Relaxed structures: Ta4InGa

Biaxial strain was applied to Ta4InGa in the (001) plane. Positive strain is tensile. Indices refer to the conventional cell of the ordered crystal (C2/m). On the tetragonal axes of the simpler crystal in which Ga and In aren't told apart, (001) is of the type {101}. The atoms and the rest of the lattice relaxed, so that the only stress is the imposed one.

Ta4InGa (C2/m), relaxed in r2SCAN (VASP):
{"group": "C2/m", "cell": {"a": 9.662, "b": 3.416, "c": 7.045, "beta": 111.26}, "sites": [["Ga", "2c", 0, 0, 0.5], ["In", "2a", 0, 0, 0], ["Ta", "4i", 0.1706, 0.5, 0.3445], ["Ta", "4i", 0.171, 0.5, 0.8257]]}

Ta4InGa (C2/m), -1% biaxial strain in the (001) plane, relaxed in r2SCAN (VASP):
{"group": "C2/m", "cell": {"a": 9.567, "b": 3.381, "c": 7.123, "beta": 111.19}, "sites": [["Ga", "2c", 0, 0, 0.5], ["In", "2a", 0, 0, 0], ["Ta", "4i", 0.17, 0.5, 0.3443], ["Ta", "4i", 0.1702, 0.5, 0.8248]]}

Ta4InGa (C2/m), -1% biaxial strain in the (001) plane, relaxed in PBEsol (VASP):
{"group": "C2/m", "cell": {"a": 9.47, "b": 3.398, "c": 7.011, "beta": 111.01}, "sites": [["Ga", "2c", 0, 0, 0.5], ["In", "2a", 0, 0, 0], ["Ta", "4i", 0.1693, 0.5, 0.3437], ["Ta", "4i", 0.1698, 0.5, 0.8244]]}

Ta4InGa (C2/m), +1% biaxial strain in the (001) plane, relaxed in r2SCAN (VASP):
{"group": "C2/m", "cell": {"a": 9.76, "b": 3.45, "c": 6.948, "beta": 111.19}, "sites": [["Ga", "2c", 0, 0, 0.5], ["In", "2a", 0, 0, 0], ["Ta", "4i", 0.1717, 0.5, 0.3447], ["Ta", "4i", 0.172, 0.5, 0.8267]]}

Ta4InGa (C2/m), +1% biaxial strain in the (001) plane, relaxed in PBEsol (VASP):
{"group": "C2/m", "cell": {"a": 9.661, "b": 3.467, "c": 6.843, "beta": 111.1}, "sites": [["Ga", "2c", 0, 0, 0.5], ["In", "2a", 0, 0, 0], ["Ta", "4i", 0.1709, 0.5, 0.3442], ["Ta", "4i", 0.1712, 0.5, 0.8263]]}

Ta4InGa (C2/m), +2% biaxial strain in the (001) plane, relaxed in r2SCAN (VASP):
{"group": "C2/m", "cell": {"a": 9.857, "b": 3.484, "c": 6.854, "beta": 111.15}, "sites": [["Ga", "2c", 0, 0, 0.5], ["In", "2a", 0, 0, 0], ["Ta", "4i", 0.1723, 0.5, 0.3448], ["Ta", "4i", 0.1727, 0.5, 0.8274]]}

Ta4InGa (C2/m), +2% biaxial strain in the (001) plane, relaxed in PBEsol (VASP):
{"group": "C2/m", "cell": {"a": 9.757, "b": 3.501, "c": 6.763, "beta": 111.1}, "sites": [["Ga", "2c", 0, 0, 0.5], ["In", "2a", 0, 0, 0], ["Ta", "4i", 0.1719, 0.5, 0.8272], ["Ta", "4i", 0.172, 0.5, 0.3442]]}

Ta4InGa (C2/m), +2% biaxial strain in the (001) plane, other dimensions held, relaxed in r2SCAN (VASP):
{"group": "C2/m", "cell": {"a": 9.856, "b": 3.484, "c": 7.063, "beta": 111.64}, "sites": [["Ga", "2c", 0, 0, 0.5], ["In", "2a", 0, 0, 0], ["Ta", "4i", 0.1728, 0.5, 0.8273], ["Ta", "4i", 0.1734, 0.5, 0.345]]}

Ta4InGa (C2/m), +2% biaxial strain in the (001) plane, other dimensions held, relaxed in PBEsol (VASP):
{"group": "C2/m", "cell": {"a": 9.757, "b": 3.501, "c": 6.949, "beta": 111.49}, "sites": [["Ga", "2c", 0, 0, 0.5], ["In", "2a", 0, 0, 0], ["Ta", "4i", 0.172, 0.5, 0.8268], ["Ta", "4i", 0.1724, 0.5, 0.3446]]}
